Relaxed structures: Ti4MoN4

Films of Ti4MoN4 with (100) faces were cut to different thicknesses. Each has the bulk's composition, and bare surfaces. Indices refer to the conventional cell of the ordered crystal (I4/m). The in-plane lattice was held at the bulk's, and all atoms relaxed.

Ti4MoN4 (I4/m), relaxed in PBEsol:
{"group": "I4/m", "cell": {"a": 6.602, "c": 4.211}, "sites": [["Mo", "2a", 0, 0, 0], ["N", "8h", 0.1022, 0.6963, 0], ["Ti", "8h", 0.1038, 0.6935, 0.5]]}

The (100) surface of Ti4MoN4 (I4/m), 6.6 Å film, relaxed in r2SCAN:
18
Lattice="6.6426 0 0 0 4.2377 0 0 0 18.8924" pbc="T T F"
N 6.128 0 6.449
Ti 6.162 2.119 6.571
N 1.4 2.119 7.045
Ti 1.322 0 7.218
Mo 3.241 2.119 7.952
Ti 5.265 0 8.4
N 5.327 2.119 8.389
N 0.664 0 9.048
Ti 0.64 2.119 9.076
Ti 2.681 0 9.816
N 2.658 2.119 9.845
N 4.637 0 10.504
Ti 4.699 2.119 10.492
Mo 0.081 0 10.941
Ti 1.999 2.119 11.674
N 1.921 0 11.848
Ti 3.802 0 12.322
N 3.836 2.119 12.444

The (100) surface of Ti4MoN4 (I4/m), 6.6 Å film, relaxed in PBEsol:
18
Lattice="6.6017 0 0 0 4.2108 0 0 0 18.8924" pbc="T T F"
N 6.086 0 6.463
Ti 6.118 2.105 6.589
N 1.401 2.105 7.051
Ti 1.311 0 7.224
Mo 3.226 2.105 7.961
Ti 5.258 0 8.421
N 5.285 2.105 8.398
N 0.663 0 9.058
Ti 0.645 2.105 9.062
Ti 2.656 0 9.83
N 2.638 2.105 9.834
N 4.617 0 10.494
Ti 4.645 2.105 10.471
Mo 0.075 0 10.932
Ti 1.99 2.105 11.669
N 1.9 0 11.841
Ti 3.785 0 12.303
N 3.817 2.105 12.429

The (100) surface of Ti4MoN4 (I4/m), 9.9 Å film, relaxed in r2SCAN:
27
Lattice="6.6426 0 0 0 4.2377 0 0 0 22.1932" pbc="T T F"
N 6.142 0 6.429
Ti 6.165 2.119 6.559
N 1.38 2.119 7.058
Ti 1.33 0 7.233
Mo 3.217 2.119 7.929
Ti 5.284 0 8.327
N 5.312 2.119 8.357
N 0.645 0 9.079
Ti 0.652 2.119 9.106
Ti 2.674 0 9.796
N 2.625 2.119 9.853
N 4.634 0 10.4
Ti 4.637 2.119 10.368
Mo 0 0 11.097
N 2.009 0 11.793
Ti 2.005 2.119 11.826
N 4.018 2.119 12.34
Ti 3.968 0 12.397
N 5.998 0 13.114
Ti 5.991 2.119 13.087
N 1.33 2.119 13.836
Ti 1.359 0 13.867
Mo 3.425 2.119 14.264
Ti 5.313 0 14.96
N 5.262 2.119 15.135
Ti 0.477 2.119 15.634
N 0.5 0 15.765

The (100) surface of Ti4MoN4 (I4/m), 9.9 Å film, relaxed in PBEsol:
27
Lattice="6.6017 0 0 0 4.2108 0 0 0 22.1932" pbc="T T F"
N 6.093 0 6.452
Ti 6.119 2.105 6.589
N 1.38 2.105 7.072
Ti 1.314 0 7.249
Mo 3.201 2.105 7.946
Ti 5.276 0 8.371
N 5.27 2.105 8.381
N 0.642 0 9.098
Ti 0.651 2.105 9.102
Ti 2.644 0 9.82
N 2.612 2.105 9.848
N 4.612 0 10.407
Ti 4.602 2.105 10.378
Mo 0 0 11.097
N 1.989 0 11.786
Ti 1.999 2.105 11.816
N 3.99 2.105 12.345
Ti 3.957 0 12.373
N 5.96 0 13.095
Ti 5.95 2.105 13.091
Ti 1.326 0 13.822
N 1.332 2.105 13.812
Mo 3.4 2.105 14.247
Ti 5.288 0 14.945
N 5.222 2.105 15.121
Ti 0.482 2.105 15.605
N 0.508 0 15.741

The (100) surface of Ti4MoN4 (I4/m), 13.2 Å film, relaxed in r2SCAN:
36
Lattice="6.6426 0 0 0 4.2377 0 0 0 25.494" pbc="T T F"
N 6.152 0 6.423
Ti 6.175 2.119 6.55
N 1.391 2.119 7.044
Ti 1.339 0 7.219
Mo 3.222 2.119 7.931
Ti 5.284 0 8.314
N 5.313 2.119 8.344
N 0.648 0 9.061
Ti 0.646 2.119 9.087
Ti 2.674 0 9.806
N 2.635 2.119 9.832
N 4.623 0 10.4
Ti 4.653 2.119 10.376
Mo 6.621 0 11.075
N 2.012 0 11.771
Ti 2.036 2.119 11.766
Ti 3.998 0 12.41
N 4.004 2.119 12.379
N 5.96 0 13.115
Ti 5.966 2.119 13.084
Ti 1.285 0 13.728
N 1.309 2.119 13.723
Mo 3.343 2.119 14.42
Ti 5.311 0 15.118
N 5.341 2.119 15.094
N 0.686 0 15.662
Ti 0.647 2.119 15.688
Ti 2.675 0 16.407
N 2.673 2.119 16.433
N 4.651 0 17.15
Ti 4.68 2.119 17.18
Mo 0.099 0 17.563
Ti 1.983 2.119 18.275
N 1.93 0 18.45
Ti 3.789 0 18.944
N 3.812 2.119 19.071

The (100) surface of Ti4MoN4 (I4/m), 13.2 Å film, relaxed in PBEsol:
36
Lattice="6.6017 0 0 0 4.2108 0 0 0 25.494" pbc="T T F"
N 6.101 0 6.458
Ti 6.126 2.105 6.591
N 1.388 2.105 7.068
Ti 1.32 0 7.245
Mo 3.205 2.105 7.955
Ti 5.275 0 8.368
N 5.272 2.105 8.38
N 0.643 0 9.092
Ti 0.648 2.105 9.095
Ti 2.644 0 9.837
N 2.619 2.105 9.839
N 4.6 0 10.415
Ti 4.61 2.105 10.39
Mo 6.58 0 11.086
N 1.991 0 11.775
Ti 2.03 2.105 11.779
Ti 3.982 0 12.397
N 3.977 2.105 12.389
N 5.926 0 13.105
Ti 5.921 2.105 13.097
Ti 1.271 0 13.715
N 1.31 2.105 13.719
Mo 3.323 2.105 14.408
Ti 5.292 0 15.104
N 5.303 2.105 15.079
N 0.681 0 15.656
Ti 0.657 2.105 15.657
Ti 2.653 0 16.399
N 2.658 2.105 16.402
N 4.631 0 17.114
Ti 4.628 2.105 17.126
Mo 0.096 0 17.539
Ti 1.981 2.105 18.25
N 1.913 0 18.426
Ti 3.777 0 18.903
N 3.801 2.105 19.037
